Computed properties of CaRhO (P42/mmc)

This crystal was modelled from CaRhN (P42/mmc) by replacing N by O.

We optimised the atoms and lattice with plane-wave r2SCAN in VASP, keeping the symmetry. We then ran RPA@r2SCAN (VASP) on the result. For comparison we relaxed it with PBEsol (VASP) and the machine-learned potential SevenNet-l3i5.

Computing times, on virtual CPUs of a shared Intel Xeon server
Method | k-points | One run
r2SCAN (VASP) | 11×11×6 | not given
PBEsol (VASP) | 11×11×6 | not given
RPA@r2SCAN (VASP) | n/a | not given
SevenNet-l3i5 | n/a | under 1 s on 1 CPU
PBEsol+DMFT (w2dynamics) | 10×10×6 | 7 min on 8 CPUs
One run is the wall time to compute the 6-atom cell from scratch, at fixed geometry with those k-points, plus any analysis of its bands, orbitals and charges, which differs between methods. The RPA's time for a cell covers about twenty starts of its program, on the primitive cell and several k-meshes, which count as one run. DMFT's k-points and times are for primitive cells, which can have fewer atoms, and one run covers its bands and all the iterations of its loop.

In a related crystal, the reflectance at 589 nm and refractive index at 589 nm still moved on a denser k-mesh. The RPA's numerical error is about 5 meV per atom in a crystal with a clear gap and 15 in one without, or at times three times that, so it doesn't resolve smaller differences. Optical values are for the mean permittivity over polarisations, from direct transitions, broadened by 0.1 eV or more, and lack excitons, local fields and phonons. They have a k-mesh of their own (18×18×10), which can leave them a few per cent off. Free electrons have Gaussian fillings of 0.2 eV here, and an assumed damping of 0.1 eV. In tests on known metals, the reflectance of orange or red light was typically 5 points off, but up to 30 in coloured ones such as copper and gold. In tests on known crystals, the index and extinction at 193 nm were typically 0.1 off, and at times 0.6. The density of states is a broadened average over interpolated bands, and can be 20% or more from the value at the Fermi level itself.

Property | Method and value
Formation energy (eV/atom) | r2SCAN gives −1.407, PBEsol gives −1.306, RPA@r2SCAN gives −1.289, SevenNet-l3i5 gives −1.127
Volume per atom (Å³) | r2SCAN gives 15.56, PBEsol gives 15.27, SevenNet-l3i5 gives 16.76
Reflectance at 589 nm (%) | r2SCAN gives 55.1, PBEsol gives 54.2
Refractive index at 589 nm | r2SCAN gives 1.83, PBEsol gives 1.71
Extinction coefficient at 193 nm | r2SCAN gives 1.00, PBEsol gives 1.10
Bulk modulus (GPa) | SevenNet-l3i5 gives 67
Density of states at E_F (states/eV per atom) | r2SCAN gives 0.84, PBEsol gives 0.82
Highest phonon at Γ (cm⁻¹) | PBEsol gives 779, SevenNet-l3i5 gives 742

It has no band gap in r2SCAN, and the states at the Fermi level are mainly Rh d and O p. Dynamical mean-field theory (PBEsol+DMFT in w2dynamics; U = 4.5 eV and J = 0.67 eV on Rh d; a static U of 8 eV on O p) describes the paramagnet at 600 K. Such results depend on U and J, and some true Mott insulators stay metals. The paramagnet is a Fermi liquid. It has a mass enhancement of 1.4 and no large unscreened d moment.

At 0 K, PBEsol finds no imaginary vibration at the zone centre, though SevenNet-l3i5 finds it unstable, with imaginary vibration at the zone centre (down to 209i cm⁻¹).

Tetragonal, P42/mmc (No. 131), with a = 3.871 Å, c = 6.231 Å
O 2c (0, 1/2, 0)
Ca 2e (0, 0, 1/4)
Rh 2b (1/2, 1/2, 0)